Relaxed structures: Ca2ZnO3

In Ca2ZnO3, every Ca atom was replaced by Mg or Ba. Each began in the structure of Ca2ZnO3, and the atoms and the lattice relaxed within its symmetry.

Mg2ZnO3 (Cmcm), relaxed in PBEsol:
{"group": "Cmcm", "cell": {"a": 10.44, "b": 6.024, "c": 4.253}, "sites": [["Mg", "8g", 0.1657, 0.1683, 0.75], ["O", "4c", 0, 0.3336, 0.75], ["O", "8g", 0.1675, 0.1653, 0.25], ["Zn", "4c", 0, 0.3331, 0.25]]}
